Cubic CuSnBi from first principles

CuSnBi was derived from AgSnBi (F-43m) by rearranging the Sn and Bi atoms into a pattern of space group P-43m, then replacing Ag by Cu.

Structure relaxed by r2SCAN in our DFT code. Relaxed separately: PBEsol (our DFT code) and the machine-learned potential PET-OMat-S.

Computing times, on virtual CPUs of a shared AMD EPYC server
Method | k-points | One run
r2SCAN (our DFT code) | 4×4×4 | 61 s on 1 CPU
r2SCAN (VASP) | 4×4×4 | not given
PBEsol (our DFT code) | 4×4×4 | 44 s on 1 CPU
TM (VASP) | 4×4×4 | not given
HSE06 (VASP) | 3×3×3 | not given
PET-OMat-S | n/a | under 1 s on 1 CPU
One run is the wall time to compute the 12-atom cell from scratch, at fixed geometry with those k-points, plus any analysis of its bands, orbitals and charges, which differs between methods.

{"space_group": "P-43m (No. 215)", "abc_angstrom": [6.63, 6.63, 6.63], "angles": [90, 90, 90], "sites": [["Cu", "4e", 0.2651, 0.2651, 0.2651], ["Sn", "3c", 0, 0.5, 0.5], ["Bi", "1a", 0, 0, 0], ["Bi", "3d", 0, 0, 0.5], ["Sn", "1b", 0.5, 0.5, 0.5]]}

At 0 K, PBEsol finds almost no stiffness against one strain. In r2SCAN it is unstable against its elements.

Property | Method and value
Formation energy (eV/atom) | r2SCAN gives 0.172, PBEsol gives 0.083, PET-OMat-S gives 0.090
Volume per atom (Å³) | r2SCAN gives 24.29, PBEsol gives 23.70, PET-OMat-S gives 24.96
Bulk modulus (GPa) | PET-OMat-S gives 55
Highest TO phonon at Γ (cm⁻¹) | PBEsol gives 145, PET-OMat-S gives 135

It has no band gap in r2SCAN.